Relaxed structures: AgCoAl

Films of AgCoAl with (100) faces were cut to different thicknesses. Each has the bulk's composition, and bare surfaces. The in-plane lattice was held at the bulk's, and all atoms relaxed.

The (100) surface of AgCoAl (I4mm), 4.3 Å film, relaxed in PBEsol:
9
Lattice="9.6644 0 0 0 2.8839 0 0 0 15.884" pbc="T T F"
Ag 8.074 1.442 6.145
Al 1.155 1.442 6.568
Co 5.217 1.442 6.85
Ag 3.156 0 7.942
Al 6.796 0 7.942
Co 9.48 0 7.942
Co 5.217 1.442 9.034
Al 1.155 1.442 9.316
Ag 8.074 1.442 9.739

The (100) surface of AgCoAl (I4mm), 5.8 Å film, relaxed in PBEsol:
12
Lattice="9.6644 0 0 0 2.8839 0 0 0 17.326" pbc="T T F"
Ag 8.066 1.442 6.461
Al 0.975 1.442 6.647
Co 5.373 1.442 6.84
Ag 3.181 0 7.202
Al 6.677 0 8.155
Co 9.553 0 8.29
Co 4.721 1.442 9.036
Al 1.845 1.442 9.171
Ag 8.014 1.442 10.124
Co 0.541 0 10.486
Al 5.807 0 10.679
Ag 3.234 0 10.864

The (100) surface of AgCoAl (I4mm), 7.2 Å film, relaxed in PBEsol:
15
Lattice="9.6644 0 0 0 2.8839 0 0 0 18.768" pbc="T T F"
Al 1.387 1.442 6.525
Ag 8.032 1.442 6.469
Co 5.04 1.442 6.777
Co 0.149 0 7.879
Ag 3.188 0 7.897
Al 6.367 0 7.976
Al 1.348 1.442 9.384
Co 5.005 1.442 9.384
Ag 8.139 1.442 9.384
Al 6.367 0 10.792
Co 0.149 0 10.889
Ag 3.188 0 10.871
Co 5.04 1.442 11.991
Al 1.387 1.442 12.243
Ag 8.032 1.442 12.299

The (100) surface of AgCoAl (I4mm), 8.7 Å film, relaxed in PBEsol:
18
Lattice="9.6644 0 0 0 2.8839 0 0 0 20.21" pbc="T T F"
Ag 8.149 1.442 6.193
Co 5.457 1.442 6.698
Al 1.143 1.442 6.806
Ag 3.311 0 7.329
Al 6.826 0 7.994
Co 9.398 0 8.096
Co 5.05 1.442 8.948
Al 1.006 1.442 9.525
Ag 7.982 1.442 9.986
Ag 3.15 0 10.224
Al 5.838 0 10.685
Co 0.218 0 11.262
Co 4.566 1.442 12.114
Al 1.994 1.442 12.216
Ag 8.144 1.442 12.881
Al 5.975 0 13.404
Co 0.624 0 13.512
Ag 3.317 0 14.017
